Crystal record: Sc4Ir2Tl (R-3m)

Sc4Ir2Tl was built from Sc4Ir2In (R-3m) by replacing In by Zn, then replacing Zn by Tl.

We optimised the atoms and lattice with plane-wave r2SCAN in VASP, keeping the symmetry. We then ran the hybrid HSE06 (VASP) on the result. For comparison we relaxed it with PBEsol (VASP) and the machine-learned potential PET-OMAD-S.

Computing times, on virtual CPUs of a shared Intel Xeon server
Method | k-points | One run
r2SCAN (VASP) | 10×10×10 | not given
r2SCAN (GPAW) | 10×10×10 | 29 min on 8 CPUs
PBEsol (VASP) | 10×10×10 | not given
HSE06 (VASP) | 8×8×8 | not given
PET-OMAD-S | n/a | under 1 s on 1 CPU
One run is the wall time to compute the 7-atom cell from scratch, at fixed geometry with those k-points, plus any analysis of its bands, orbitals and charges, which differs between methods. HSE06 (VASP) takes its exact exchange from every second k-point along each axis.

HSE06 tends to make a metal's bands too wide and its moments too large, so a GGA is often nearer to measurement. The density of states is a broadened average over interpolated bands, and can be 20% or more from the value at the Fermi level itself.

The crystal is trigonal (R-3m). Its primitive cell in extended XYZ format, in Å:
7
Lattice="-1.3739 -2.3355 -3.8047 -1.3739 2.3355 -3.8047 7.9541 0 -0.0051" pbc="T T T"
Sc 2.401 0 -6.602
Sc 2.805 0 -1.013
Sc 4.979 0 -4.665
Sc 0.227 0 -2.949
Tl 0 0 0
Ir -0.106 0 -5.696
Ir 5.312 0 -1.918

At 0 K, PET-OMAD-S finds no imaginary vibration in a supercell of 56 atoms.

Property | r2SCAN | HSE06 | PBEsol | PET-OMAD-S
Formation energy (eV/atom) | −0.764 | n/a | −0.656 | −0.655
Volume per atom (Å³) | 20.20 | n/a | 19.67 | 19.62
Bulk modulus (GPa) | n/a | n/a | n/a | 112
Density of states at E_F (states/eV per atom) | 0.48 | 0.36 | 0.56 | n/a

It has no band gap in r2SCAN. It has none in HSE06 either.